Relaxed structures: Hf5Fe4Ga

Films of Hf5Fe4Ga were cut with (110) or (101) faces. Each has the bulk's composition, and bare surfaces. Indices refer to the conventional cell of the ordered crystal (P4/mmm). On the cubic axes of the simpler crystal in which Fe and Ga aren't told apart, (110) is of the type {110} and (101) is of the type {510}. The in-plane lattice was held at the bulk's, and all atoms relaxed.

The (110) surface of Hf5Fe4Ga (P4/mmm), 8.8 Å film, spin-polarized, relaxed in PBEsol:
40
Lattice="15.9278 0 0 0 4.4106 0 0 0 19.6166" pbc="T T F"
Ga 7.964 0 6.243
Hf 6.096 2.205 6.426
Hf 9.832 2.205 6.426
Hf 0 2.205 6.526
Hf 3.088 2.205 6.501
Hf 12.84 2.205 6.501
Fe 1.537 0 6.72
Fe 4.686 0 6.717
Fe 11.242 0 6.717
Fe 14.391 0 6.72
Ga 7.964 2.205 8.63
Hf 0 0 8.718
Hf 3.11 0 8.71
Hf 6.196 0 8.655
Hf 9.731 0 8.655
Hf 12.817 0 8.71
Fe 1.577 2.205 8.684
Fe 4.723 2.205 8.679
Fe 11.205 2.205 8.679
Fe 14.351 2.205 8.684
Fe 1.577 0 10.932
Fe 4.723 0 10.938
Fe 11.205 0 10.938
Fe 14.351 0 10.932
Hf 0 2.205 10.898
Hf 3.11 2.205 10.907
Hf 12.817 2.205 10.907
Ga 7.964 0 10.987
Hf 6.196 2.205 10.962
Hf 9.731 2.205 10.962
Fe 1.537 2.205 12.896
Fe 4.686 2.205 12.9
Fe 11.242 2.205 12.9
Fe 14.391 2.205 12.896
Hf 0 0 13.091
Hf 3.088 0 13.116
Hf 12.84 0 13.116
Hf 6.096 0 13.19
Hf 9.832 0 13.19
Ga 7.964 2.205 13.374

The (110) surface of Hf5Fe4Ga (P4/mmm), 8.8 Å film, spin-polarized, relaxed in r2SCAN (doubtful):
40
Lattice="15.9529 0 0 0 4.4942 0 0 0 19.6166" pbc="T T F"
Ga 7.976 0 6.113
Hf 6.247 2.247 6.341
Hf 9.706 2.247 6.341
Fe 1.573 0 6.539
Fe 14.38 0 6.539
Hf 0 2.247 6.502
Hf 3.17 2.247 6.479
Hf 12.783 2.247 6.479
Fe 4.75 0 6.569
Fe 11.203 0 6.569
Hf 6.264 0 8.628
Hf 9.689 0 8.628
Ga 7.976 2.247 8.64
Hf 0 0 8.731
Hf 3.157 0 8.706
Hf 12.796 0 8.706
Fe 1.585 2.247 8.658
Fe 4.83 2.247 8.659
Fe 11.123 2.247 8.659
Fe 14.368 2.247 8.658
Hf 0 2.247 10.886
Hf 3.157 2.247 10.91
Hf 12.796 2.247 10.91
Fe 1.585 0 10.958
Fe 4.83 0 10.957
Ga 7.976 0 10.976
Fe 11.123 0 10.957
Fe 14.368 0 10.958
Hf 6.264 2.247 10.989
Hf 9.689 2.247 10.989
Fe 4.75 2.247 13.048
Fe 11.203 2.247 13.048
Hf 0 0 13.114
Hf 3.17 0 13.137
Hf 12.783 0 13.137
Fe 1.573 2.247 13.077
Fe 14.38 2.247 13.077
Hf 6.247 0 13.276
Hf 9.706 0 13.276
Ga 7.976 2.247 13.504

The (101) surface of Hf5Fe4Ga (P4/mmm), 9.2 Å film, spin-polarized, relaxed in PBEsol (doubtful):
30
Lattice="16.2303 0 0 0 3.1188 0 0 0 21.5883" pbc="T T F"
Hf 9.575 0 6.66
Fe 1.303 1.559 6.901
Ga 7.246 1.559 7.056
Fe 4.498 1.559 7.241
Hf 12.625 0 7.289
Hf 15.766 0 7.727
Fe 10.805 1.559 8.292
Hf 2.571 0 8.357
Hf 5.624 0 8.823
Fe 13.785 1.559 8.938
Hf 8.885 0 9.511
Fe 0.639 1.559 9.603
Hf 11.933 0 10.235
Fe 3.843 1.559 10.276
Hf 15.031 0 10.794
Ga 6.916 1.559 10.794
Fe 9.989 1.559 11.312
Hf 1.899 0 11.353
Fe 13.194 1.559 11.985
Hf 4.948 0 12.077
Fe 0.048 1.559 12.651
Hf 8.209 0 12.766
Hf 11.261 0 13.231
Fe 3.028 1.559 13.296
Hf 14.297 0 13.862
Hf 1.207 0 14.3
Fe 9.334 1.559 14.347
Ga 6.587 1.559 14.533
Fe 12.529 1.559 14.687
Hf 4.258 0 14.928

The (101) surface of Hf5Fe4Ga (P4/mmm), 9.2 Å film, spin-polarized, relaxed in r2SCAN (doubtful):
30
Lattice="16.2663 0 0 0 3.1779 0 0 0 21.5883" pbc="T T F"
Hf 9.552 0 6.53
Fe 1.611 1.589 6.591
Fe 4.418 1.589 7.007
Ga 7.314 1.589 7.075
Hf 12.65 0 7.186
Hf 15.82 0 7.738
Fe 10.757 1.589 8.197
Hf 2.584 0 8.442
Hf 5.662 0 8.798
Fe 13.834 1.589 8.825
Hf 8.875 0 9.443
Fe 0.66 1.589 9.572
Hf 11.95 0 10.152
Fe 3.963 1.589 10.263
Hf 15.065 0 10.794
Ga 6.932 1.589 10.794
Fe 9.9 1.589 11.325
Hf 1.914 0 11.436
Fe 13.203 1.589 12.016
Hf 4.988 0 12.145
Hf 8.201 0 12.79
Fe 0.029 1.589 12.764
Hf 11.279 0 13.146
Fe 3.106 1.589 13.391
Hf 14.309 0 13.851
Hf 1.213 0 14.402
Ga 6.549 1.589 14.513
Fe 9.445 1.589 14.581
Fe 12.252 1.589 14.997
Hf 4.311 0 15.058
